Crystal record: Bi3SbO2S4 (Cm)

Bi3SbO2S4 was built from Bi2OSe2 (Cmc21) by replacing 25% of the Bi by Sb in an ordered pattern, then replacing Se by S.

How was it computed?
Our DFT code relaxed the cell in r2SCAN, with our DFT code's soft PAW datasets, plane waves to 500 eV, Gaussian smearing of 0.02 eV. That geometry also served for G0W0@r2SCAN (VASP). A copy was also relaxed with PBEsol (our DFT code).

Computing times, on virtual CPUs of a shared AMD EPYC server
Method | k-points | One run
r2SCAN (our DFT code) | 6×3×6 | 1.8 min on 1 CPU
PBEsol (our DFT code) | 6×3×6 | 54 s on 1 CPU
r2SCAN+D3(BJ)-ATM (our DFT code) | 6×3×6 | 53 s on 1 CPU
HSE06 (our DFT code) | 3×2×3 | 81 s on 1 CPU
HISS+SOC (our DFT code) | 3×2×3 | 6.7 min on 2 CPUs
G0W0@r2SCAN (VASP) | 4×2×4 | not given
evGW@r2SCAN (VASP) | 3×2×3 | not given
One run is the wall time to compute the 10-atom cell from scratch, at fixed geometry with those k-points, plus any analysis of its bands, orbitals and charges, which differs between methods.

The G0W0@r2SCAN k-mesh misses a band edge, which was reached by a step of 0.18 eV along the r2SCAN bands. Spin-orbit coupling is left out of the properties listed below, though the crystal holds Bi and Sb. The formation energy's elemental references include the S8 molecule.

What does the calculation predict?
Band gap (eV): r2SCAN gives 1.65, G0W0@r2SCAN gives 1.96, PBEsol gives 1.27
Formation energy (eV/atom): r2SCAN gives −0.699, PBEsol gives −0.672
Volume per atom (Å³): r2SCAN gives 22.78, PBEsol gives 21.73
Mean static permittivity: r2SCAN gives 90.5, PBEsol gives 63.9

In r2SCAN the gap is indirect; the valence edge is mainly S p; the conduction edge is mainly Bi p. evGW@r2SCAN tends to overestimate gaps. The self-consistent evGW@r2SCAN in the program VASP gives a band gap of 2.02 eV.

What is known of its stability?
At 0 K, r2SCAN finds no imaginary vibration at the zone centre.

Where are the atoms?
The crystal is monoclinic (Cm). Its primitive cell in extended XYZ format, in Å:
10
Lattice="3.919 0 0 0 -0.0248 7.6151 1.9595 -7.634 0.0245" pbc="T T T"
O 1.96 -6.141 1.804
O 3.919 -1.63 5.644
S 1.96 -3.153 0.09
S 3.919 -4.574 3.84
S 1.96 -0.664 2.942
S 3.919 -6.973 6.739
Sb 1.96 -6.686 3.746
Bi 3.919 -0.852 0.081
Bi 1.96 -2.606 4.969
Bi 3.919 -4.992 1.116